Relaxed structures: VSn2S6

A uniaxial stress strained VSn2S6 along [11-20]. Positive strain is tensile. The atoms and the rest of the lattice relaxed, so that the only stress is the imposed one.

VSn2S6 (P-3m1), -1% uniaxial strain along [11-20], spin-polarized, relaxed in PBE+D3(BJ) (VASP):
{"group": "C2/m", "cell": {"a": 6.158, "b": 3.512, "c": 17.054, "beta": 90.18}, "sites": [["S", "4i", 0.1663, 0.5, 0.9235], ["S", "4i", 0.1666, 0.5, 0.236], ["S", "4i", 0.1666, 0.5, 0.5852], ["Sn", "4i", 0, 0, 0.6746], ["V", "2a", 0, 0, 0]]}

VSn2S6 (P-3m1), -2% uniaxial strain along [11-20], spin-polarized, relaxed in PBE+D3(BJ) (VASP):
{"group": "C2/m", "cell": {"a": 6.171, "b": 3.476, "c": 17.115, "beta": 90.37}, "sites": [["S", "4i", 0.1659, 0.5, 0.9233], ["S", "4i", 0.1666, 0.5, 0.2362], ["S", "4i", 0.1667, 0.5, 0.5851], ["Sn", "4i", 0.0001, 0, 0.6745], ["V", "2a", 0, 0, 0]]}

VSn2S6 (P-3m1), -3% uniaxial strain along [11-20], spin-polarized, relaxed in PBE+D3(BJ) (VASP):
{"group": "C2/m", "cell": {"a": 6.184, "b": 3.441, "c": 17.171, "beta": 90.59}, "sites": [["S", "4i", 0.1655, 0.5, 0.9232], ["S", "4i", 0.1666, 0.5, 0.2364], ["S", "4i", 0.1666, 0.5, 0.5849], ["Sn", "4i", 0.0001, 0, 0.6743], ["V", "2a", 0, 0, 0]]}

VSn2S6 (P-3m1), -3% uniaxial strain along [11-20], other dimensions held, spin-polarized, relaxed in PBE+D3(BJ) (VASP):
{"group": "C2/m", "cell": {"a": 6.144, "b": 3.441, "c": 16.988, "beta": 90.0}, "sites": [["S", "4i", 0.1674, 0.5, 0.9223], ["S", "4i", 0.1682, 0.5, 0.2355], ["S", "4i", 0.1686, 0.5, 0.5836], ["Sn", "4i", 0.0002, 0, 0.6741], ["V", "2a", 0, 0, 0]]}
